Relaxed structures: Al3B4N6As

The amount of P in Al3B4N6As was varied, by putting it in place of one N atom (site 1 of 6) in cells of 56 and 14 atoms. In each cell the atoms and the lattice relaxed.

P substituting for N (site 1 of 6) in Al3B4N6As (R3m), 4.17% P, relaxed in r2SCAN:
{"group": "R3m", "cell": {"a": 5.911, "c": 50.99}, "sites": [["Al", "3a", 0, 0, 0.0689], ["Al", "3a", 0, 0, 0.7842], ["Al", "3a", 0, 0, 0.9374], ["Al", "9b", 0.0009, 0.5004, 0.7859], ["Al", "9b", 0.0014, 0.5007, 0.0685], ["Al", "9b", 0.1685, 0.3371, 0.2716], ["As", "3a", 0, 0, 0.8895], ["As", "9b", 0.173, 0.346, 0.2236], ["B", "3a", 0, 0, 0.2112], ["B", "3a", 0, 0, 0.3548], ["B", "3a", 0, 0, 0.4955], ["B", "3a", 0, 0, 0.6483], ["B", "9b", 0.0269, 0.5135, 0.4958], ["B", "9b", 0.1667, 0.3335, 0.9813], ["B", "9b", 0.1674, 0.3348, 0.6883], ["B", "9b", 0.1682, 0.3365, 0.5371], ["N", "3a", 0, 0, 0.0319], ["N", "3a", 0, 0, 0.325], ["N", "3a", 0, 0, 0.4663], ["N", "3a", 0, 0, 0.6189], ["N", "3a", 0, 0, 0.7481], ["N", "9b", 0.0001, 0.5, 0.6181], ["N", "9b", 0.0017, 0.5008, 0.0317], ["N", "9b", 0.0068, 0.5034, 0.4654], ["N", "9b", 0.167, 0.334, 0.0826], ["N", "9b", 0.1671, 0.3342, 0.6585], ["N", "9b", 0.1724, 0.3448, 0.5066], ["P", "3a", 0, 0, 0.1753]]}

P substituting for N (site 1 of 6) in Al3B4N6As (R3m), 4.17% P, relaxed in PBEsol:
{"group": "R3m", "cell": {"a": 5.889, "c": 51.151}, "sites": [["Al", "3a", 0, 0, 0.0687], ["Al", "3a", 0, 0, 0.784], ["Al", "3a", 0, 0, 0.9376], ["Al", "9b", 0.0009, 0.5004, 0.7858], ["Al", "9b", 0.0017, 0.5008, 0.0683], ["Al", "9b", 0.1685, 0.3371, 0.2716], ["As", "3a", 0, 0, 0.8898], ["As", "9b", 0.1735, 0.347, 0.2236], ["B", "3a", 0, 0, 0.2109], ["B", "3a", 0, 0, 0.3549], ["B", "3a", 0, 0, 0.4956], ["B", "3a", 0, 0, 0.6486], ["B", "9b", 0.0284, 0.5142, 0.4958], ["B", "9b", 0.1669, 0.3337, 0.9816], ["B", "9b", 0.1673, 0.3346, 0.6884], ["B", "9b", 0.1687, 0.3374, 0.5367], ["N", "3a", 0, 0, 0.0317], ["N", "3a", 0, 0, 0.325], ["N", "3a", 0, 0, 0.4666], ["N", "3a", 0, 0, 0.6191], ["N", "3a", 0, 0, 0.748], ["N", "9b", 0.0017, 0.5008, 0.0315], ["N", "9b", 0.0071, 0.5035, 0.4656], ["N", "9b", 0.1667, 0.3334, 0.9517], ["N", "9b", 0.167, 0.334, 0.0826], ["N", "9b", 0.1671, 0.3342, 0.6586], ["N", "9b", 0.1727, 0.3454, 0.5065], ["P", "3a", 0, 0, 0.1751]]}

P substituting for N (site 1 of 6) in Al3B4N6As (R3m), 4.17% P, relaxed in HSE06:
{"group": "R3m", "cell": {"a": 5.891, "c": 50.886}, "sites": [["Al", "3a", 0, 0, 0.0622], ["Al", "3a", 0, 0, 0.2158], ["Al", "3a", 0, 0, 0.9311], ["Al", "9b", 0.0041, 0.5021, 0.0619], ["Al", "9b", 0.1671, 0.3342, 0.5474], ["Al", "9b", 0.1674, 0.3348, 0.2649], ["As", "3a", 0, 0, 0.1099], ["As", "9b", 0.0137, 0.5069, 0.1102], ["B", "3a", 0, 0, 0.3515], ["B", "3a", 0, 0, 0.5043], ["B", "3a", 0, 0, 0.6451], ["B", "3a", 0, 0, 0.7887], ["B", "9b", 0.0007, 0.5003, 0.3519], ["B", "9b", 0.0014, 0.5007, 0.645], ["B", "9b", 0.0047, 0.5023, 0.7963], ["B", "9b", 0.181, 0.3619, 0.8374], ["N", "3a", 0, 0, 0.252], ["N", "3a", 0, 0, 0.3811], ["N", "3a", 0, 0, 0.5335], ["N", "3a", 0, 0, 0.675], ["N", "3a", 0, 0, 0.9682], ["N", "9b", 0.0005, 0.5003, 0.3818], ["N", "9b", 0.0007, 0.5004, 0.2508], ["N", "9b", 0.0007, 0.5004, 0.6748], ["N", "9b", 0.0131, 0.5065, 0.8268], ["N", "9b", 0.1675, 0.335, 0.3018], ["N", "9b", 0.1701, 0.3402, 0.8679], ["P", "3a", 0, 0, 0.8247]]}

P substituting for N (site 1 of 6) in Al3B4N6As (R3m), 4.17% P, relaxed in HISS:
{"group": "R3m", "cell": {"a": 5.874, "c": 50.583}, "sites": [["Al", "3a", 0, 0, 0.0624], ["Al", "3a", 0, 0, 0.2157], ["Al", "3a", 0, 0, 0.9311], ["Al", "9b", 0.004, 0.502, 0.0619], ["Al", "9b", 0.167, 0.3341, 0.5473], ["Al", "9b", 0.1674, 0.3347, 0.2648], ["As", "3a", 0, 0, 0.1105], ["As", "9b", 0.0131, 0.5066, 0.1102], ["B", "3a", 0, 0, 0.3516], ["B", "3a", 0, 0, 0.5042], ["B", "3a", 0, 0, 0.6452], ["B", "3a", 0, 0, 0.7885], ["B", "9b", 0.0001, 0.5, 0.352], ["B", "9b", 0.0013, 0.5006, 0.645], ["B", "9b", 0.0038, 0.5019, 0.796], ["B", "9b", 0.1809, 0.3617, 0.8373], ["N", "3a", 0, 0, 0.252], ["N", "3a", 0, 0, 0.3812], ["N", "3a", 0, 0, 0.5336], ["N", "3a", 0, 0, 0.6752], ["N", "3a", 0, 0, 0.9682], ["N", "9b", 0, 0.5, 0.3821], ["N", "9b", 0.0007, 0.5003, 0.2508], ["N", "9b", 0.0009, 0.5004, 0.675], ["N", "9b", 0.0118, 0.5059, 0.8267], ["N", "9b", 0.1674, 0.3349, 0.3018], ["N", "9b", 0.17, 0.3401, 0.8679], ["P", "3a", 0, 0, 0.8245]]}

P substituting for N (site 1 of 6) in Al3B4N6As (R3m), 16.7% P, relaxed in r2SCAN:
14
Lattice="3.0334 0 0 -1.5167 -2.627 0 0 1.7513 -17.3358" pbc="T T T"
B 1.517 -0.876 -16.939
N 1.517 -0.876 -15.36
Al 0 0 -14.719
N 0 0 -12.843
Al 1.517 0.876 -12.184
N 1.517 0.876 -10.297
B 1.517 -0.876 -9.79
N 1.517 -0.876 -8.271
B 0 0 -7.745
N 0 0 -6.225
Al 0 -1.751 -5.572
As 0 -1.751 -3.105
B 1.517 -0.876 -2.279
P 1.517 -0.876 -0.357

P substituting for N (site 1 of 6) in Al3B4N6As (R3m), 16.7% P, relaxed in PBEsol:
14
Lattice="3.0206 0 0 -1.5103 -2.616 0 0 1.744 -17.3953" pbc="T T T"
B 1.51 -0.872 -16.982
N 1.51 -0.872 -15.421
Al 0 0 -14.76
N 0 0 -12.887
Al 1.51 0.872 -12.213
N 1.51 0.872 -10.323
B 1.51 -0.872 -9.824
N 1.51 -0.872 -8.305
B 0 0 -7.785
N 0 0 -6.266
Al 0 -1.744 -5.598
As 0 -1.744 -3.124
B 1.51 -0.872 -2.268
P 1.51 -0.872 -0.359

P substituting for N (site 1 of 6) in Al3B4N6As (R3m), 16.7% P, relaxed in HSE06:
14
Lattice="3.0239 0 0 -1.512 -2.6188 0 0 1.7459 -17.3051" pbc="T T T"
B 1.512 -0.873 -16.908
N 1.512 -0.873 -15.336
Al 0 0 -14.695
N 0 0 -12.818
Al 1.512 0.873 -12.159
N 1.512 0.873 -10.272
B 1.512 -0.873 -9.774
N 1.512 -0.873 -8.255
B 0 0 -7.739
N 0 0 -6.22
Al 0 -1.746 -5.564
As 0 -1.746 -3.095
B 1.512 -0.873 -2.273
P 1.512 -0.873 -0.354

P substituting for N (site 1 of 6) in Al3B4N6As (R3m), 16.7% P, relaxed in HISS:
14
Lattice="3.0107 0 0 -1.5053 -2.6073 0 0 1.7382 -17.2281" pbc="T T T"
B 1.505 -0.869 -16.834
N 1.505 -0.869 -15.266
Al 0 0 -14.63
N 0 0 -12.76
Al 1.505 0.869 -12.107
N 1.505 0.869 -10.227
B 1.505 -0.869 -9.731
N 1.505 -0.869 -8.216
B 0 0 -7.704
N 0 0 -6.188
Al 0 -1.738 -5.54
As 0 -1.738 -3.08
B 1.505 -0.869 -2.267
P 1.505 -0.869 -0.353
